Pb4S7O (R3)

Pb4S7O was derived from PbO2 (Pa-3) by replacing 87.5% of the O by S in an ordered pattern.

r2SCAN: meta-GGA DFT (VASP), gave the structure
PBEsol: plane-wave DFT (GPAW), relaxed for itself

Computing times, on virtual CPUs of a shared Intel Xeon server
Method | k-points | One run
r2SCAN (VASP) | 6×6×6 | not given
r2SCAN (GPAW) | 6×6×6 | 9 min on 8 CPUs
PBEsol (GPAW) | 6×6×6 | 3.7 min on 8 CPUs
OFR2 (VASP) | 6×6×6 | not given
MS2 (VASP) | 6×6×6 | not given
HSE06 (VASP) | 4×4×4 | not given
One run is the wall time to compute the 12-atom cell from scratch, at fixed geometry with those k-points, plus any analysis of its bands, orbitals and charges, which differs between methods.

An atom moved by 1.5 Å as the cell relaxed, so its bonds may not be those that it was built with. The formation energy's elemental references include the S8 molecule. The density of states is a broadened average over interpolated bands, and can be 20% or more from the value at the Fermi level itself.

{"space_group": "R3 (No. 146, hexagonal axes)", "abc_angstrom": [9.121, 9.121, 12.885], "angles": [90, 90, 120], "sites": [["S", "9b", 0.1401, 0.4051, 0.3233], ["S", "9b", 0.0062, 0.6491, 0.0208], ["S", "3a", 0, 0, 0.175], ["O", "3a", 0, 0, 0.8707], ["Pb", "9b", 0.3804, 0.1579, 0.1795], ["Pb", "3a", 0, 0, 0.3836]]}

Property | r2SCAN | PBEsol
Formation energy (eV/atom) | −0.359 | −0.287
Volume per atom (Å³) | 25.79 | 24.71
Density of states within 0.4 eV of E_F (states/eV per atom) | 0.45 | 0.43

It has no band gap in r2SCAN, and the states at the Fermi level are mainly S p. The machine-learned potential SevenNet-0 has no result, as it relaxes the crystal to another structure.